Relaxed structures: TiS2

In TiS2, one Ti atom in 8 was replaced by Ru or Pd. All runs used one cell of 24 atoms, in which the atoms and the lattice relaxed.

Ru substituting for Ti in TiS2 (I41/amd), 1 in 8, spin-polarized, relaxed in r2SCAN (VASP):
{"group": "P2/m", "cell": {"a": 6.871, "b": 6.936, "c": 9.715, "beta": 91.23}, "sites": [["Ru", "1d", 0.5, 0, 0], ["S", "2m", 0.0099, 0, 0.7519], ["S", "2m", 0.4979, 0, 0.2477], ["S", "2n", 0.0099, 0.5, 0.749], ["S", "2n", 0.4963, 0.5, 0.2491], ["S", "4o", 0.2505, 0.2546, 0.5036], ["S", "4o", 0.2528, 0.245, 0.0027], ["Ti", "1a", 0, 0, 0], ["Ti", "1f", 0, 0.5, 0.5], ["Ti", "1h", 0.5, 0.5, 0.5], ["Ti", "4o", 0.2591, 0.2483, 0.7568]]}

Ru substituting for Ti in TiS2 (I41/amd), 1 in 8, spin-polarized, relaxed in PBEsol (VASP) (doubtful):
{"group": "P2/m", "cell": {"a": 6.683, "b": 6.801, "c": 9.493, "beta": 92.28}, "sites": [["Ru", "1d", 0.5, 0, 0], ["S", "2m", 0.0071, 0, 0.7486], ["S", "2m", 0.4862, 0, 0.2522], ["S", "2n", 0.0086, 0.5, 0.7521], ["S", "2n", 0.4853, 0.5, 0.2448], ["S", "4o", 0.2505, 0.2486, 0.5027], ["S", "4o", 0.252, 0.2525, 0.0096], ["Ti", "1a", 0, 0, 0], ["Ti", "1f", 0, 0.5, 0.5], ["Ti", "1h", 0.5, 0.5, 0.5], ["Ti", "4o", 0.266, 0.2448, 0.7633]]}

Ru substituting for Ti in TiS2 (I41/amd), 1 in 8, spin-polarized, relaxed in vdW-DF2 (VASP):
{"group": "P2/m", "cell": {"a": 7.039, "b": 7.114, "c": 9.974, "beta": 91.15}, "sites": [["Ru", "1d", 0.5, 0, 0], ["S", "2m", 0.0109, 0, 0.7531], ["S", "2m", 0.4997, 0, 0.7512], ["S", "2n", 0.0113, 0.5, 0.7474], ["S", "2n", 0.4989, 0.5, 0.2502], ["S", "4o", 0.2504, 0.2451, 0.0013], ["S", "4o", 0.2505, 0.2568, 0.5045], ["Ti", "1a", 0, 0, 0], ["Ti", "1f", 0, 0.5, 0.5], ["Ti", "1h", 0.5, 0.5, 0.5], ["Ti", "4o", 0.2594, 0.2475, 0.758]]}

Pd substituting for Ti in TiS2 (I41/amd), 1 in 8, relaxed in r2SCAN (VASP):
{"group": "P2/m", "cell": {"a": 6.958, "b": 6.936, "c": 9.779, "beta": 90.38}, "sites": [["Pd", "1a", 0, 0, 0], ["S", "2m", 0.0072, 0, 0.7538], ["S", "2m", 0.496, 0, 0.7519], ["S", "2n", 0.0075, 0.5, 0.7473], ["S", "2n", 0.4963, 0.5, 0.7488], ["S", "4o", 0.2481, 0.243, 0.9973], ["S", "4o", 0.2499, 0.2552, 0.5014], ["Ti", "1d", 0.5, 0, 0], ["Ti", "1f", 0, 0.5, 0.5], ["Ti", "1h", 0.5, 0.5, 0.5], ["Ti", "4o", 0.2518, 0.2495, 0.7491]]}

Pd substituting for Ti in TiS2 (I41/amd), 1 in 8, relaxed in vdW-DF2 (VASP):
{"group": "P2/m", "cell": {"a": 7.145, "b": 7.107, "c": 10.021, "beta": 90.47}, "sites": [["Pd", "1a", 0, 0, 0], ["S", "2m", 0.01, 0, 0.751], ["S", "2m", 0.4942, 0, 0.7525], ["S", "2n", 0.0098, 0.5, 0.7463], ["S", "2n", 0.4944, 0.5, 0.7476], ["S", "4o", 0.25, 0.2573, 0.502], ["S", "4o", 0.2517, 0.2439, 0.9961], ["Ti", "1d", 0.5, 0, 0], ["Ti", "1f", 0, 0.5, 0.5], ["Ti", "1h", 0.5, 0.5, 0.5], ["Ti", "4o", 0.252, 0.2491, 0.7488]]}
